Relaxed structures: BaPtAuBiSb

In BaPtAuBiSb, a fraction x of the Bi atoms was replaced by As. Every composition used one cell of 10 atoms with 2 of these sites, and the atoms and the lattice relaxed.

BaPtAuBiSb (P21/m), relaxed in PBEsol (VASP):
{"group": "P2_1/m", "cell": {"a": 4.907, "b": 4.836, "c": 10.81, "beta": 91.81}, "sites": [["Au", "2e", 0.1891, 0.25, 0.9994], ["Ba", "2e", 0.2323, 0.75, 0.2551], ["Bi", "2e", 0.3003, 0.75, 0.8618], ["Pt", "2e", 0.2551, 0.75, 0.6061], ["Sb", "2e", 0.2515, 0.25, 0.4994]]}

BaPtAuBiSb (P21/m), relaxed in MS0 (VASP):
{"group": "P2_1/m", "cell": {"a": 4.899, "b": 4.84, "c": 10.859, "beta": 91.76}, "sites": [["Au", "2e", 0.1929, 0.25, 0.9995], ["Ba", "2e", 0.2345, 0.75, 0.2542], ["Bi", "2e", 0.2957, 0.75, 0.8622], ["Pt", "2e", 0.2555, 0.75, 0.6067], ["Sb", "2e", 0.2511, 0.25, 0.4996]]}

Ba2Pt2Au2BiAsSb2 (Pm), relaxed in PBEsol (VASP):
{"group": "Pm", "cell": {"a": 4.794, "b": 4.768, "c": 10.636, "beta": 90.76}, "sites": [["As", "1b", 0.2806, 0.5, 0.8599], ["Au", "1a", 0.2209, 0, 0.9837], ["Au", "1b", 0.7985, 0.5, 0.9856], ["Ba", "1a", 0.7483, 0, 0.7548], ["Ba", "1b", 0.2395, 0.5, 0.2504], ["Bi", "1a", 0.7221, 0, 0.1341], ["Pt", "1a", 0.7453, 0, 0.3928], ["Pt", "1b", 0.2498, 0.5, 0.6262], ["Sb", "1a", 0.2479, 0, 0.5059], ["Sb", "1b", 0.7471, 0.5, 0.5067]]}

Ba2Pt2Au2BiAsSb2 (Pm), relaxed in MS0 (VASP):
{"group": "Pm", "cell": {"a": 4.809, "b": 4.763, "c": 10.673, "beta": 90.72}, "sites": [["As", "1b", 0.2775, 0.5, 0.8588], ["Au", "1a", 0.2215, 0, 0.984], ["Au", "1b", 0.814, 0.5, 0.9884], ["Ba", "1a", 0.746, 0, 0.7555], ["Ba", "1b", 0.2396, 0.5, 0.2504], ["Bi", "1a", 0.7202, 0, 0.1329], ["Pt", "1a", 0.7433, 0, 0.3923], ["Pt", "1b", 0.2475, 0.5, 0.6257], ["Sb", "1a", 0.2457, 0, 0.5053], ["Sb", "1b", 0.7448, 0.5, 0.5066]]}

BaPtAuAsSb (P4/nmm), relaxed in PBEsol (VASP):
{"group": "P4/nmm", "origin": 2, "cell": {"a": 4.697, "c": 10.409}, "sites": [["As", "2c", 0.25, 0.25, 0.866], ["Au", "2a", 0.25, 0.75, 0], ["Ba", "2c", 0.25, 0.25, 0.2383], ["Pt", "2c", 0.25, 0.25, 0.6278], ["Sb", "2b", 0.25, 0.75, 0.5]]}

BaPtAuAsSb (P4/nmm), relaxed in MS0 (VASP):
{"group": "P4/nmm", "origin": 2, "cell": {"a": 4.704, "c": 10.424}, "sites": [["As", "2c", 0.25, 0.25, 0.8664], ["Au", "2a", 0.25, 0.75, 0], ["Ba", "2c", 0.25, 0.25, 0.2385], ["Pt", "2c", 0.25, 0.25, 0.6276], ["Sb", "2b", 0.25, 0.75, 0.5]]}
